ReNiSn (F-43m)

This crystal was built from MnNiSn (F-43m) by replacing Mn by Re.

How was it computed?
We optimised the atoms and lattice with plane-wave PBEsol in VASP, keeping the symmetry. We then ran PBEsol+SOC (VASP) on the result. For comparison we relaxed it with the machine-learned potential PET-OMat-S.

Computing times, on virtual CPUs of a shared Intel Xeon server
Method | k-points | One run
PBEsol (VASP) | 11×11×11 | not given
PBEsol+SOC (VASP) | 11×11×11 | not given
r2SCAN (VASP) | 11×11×11 | not given
MS-PBEl (VASP) | 11×11×11 | not given
PET-OMat-S | n/a | under 1 s on 1 CPU
PBEsol+DMFT (w2dynamics) | 18×18×18 | 5.4 min on 8 CPUs
One run is the wall time to compute the 3-atom cell from scratch, at fixed geometry with those k-points, plus any analysis of its bands, orbitals and charges, which differs between methods. DMFT's k-points and times are for primitive cells, which can have fewer atoms, and one run covers its bands and all the iterations of its loop.

Bulk ReNiSn was computed with parallel spins. At its relaxed geometry under PBEsol, the lower of two antiparallel starts ends about 45 meV per magnetic atom higher, and no other order was tried.

Where are the atoms?
{"space_group": "F-43m (No. 216)", "abc_angstrom": [5.848, 5.848, 5.848], "angles": [90, 90, 90], "sites": [["Re", "4a", 0, 0, 0], ["Ni", "4c", 0.25, 0.25, 0.25], ["Sn", "4b", 0, 0, 0.5]]}

What is known of its stability?
At 0 K, PBEsol finds no imaginary vibration at the zone centre. In PBEsol it is unstable against its elements.

What does the calculation predict?
Property | Method and value
Formation energy (eV/atom) | PBEsol gives 0.528, PET-OMat-S gives 0.521
Spin moment per atom (μB) | PBEsol gives 0.76, PBEsol+SOC gives 0.63
Volume per atom (Å³) | PBEsol gives 16.67, PET-OMat-S gives 17.27
Bulk modulus (GPa) | PBEsol gives 175, PET-OMat-S gives 149

It has no band gap in PBEsol, and the states at the Fermi level are mainly Re d and Ni d. All-electron LDA in the program FLEUR disagrees on the spin moment per atom, giving 0.43 μB. Dynamical mean-field theory (PBEsol+DMFT in w2dynamics; U = 8.5 eV and J = 0.93 eV on Ni d) describes the paramagnet at 600 K. Such results depend on U and J. The paramagnet is a Fermi liquid. It has a mass enhancement of 1.1 and no large unscreened d moment.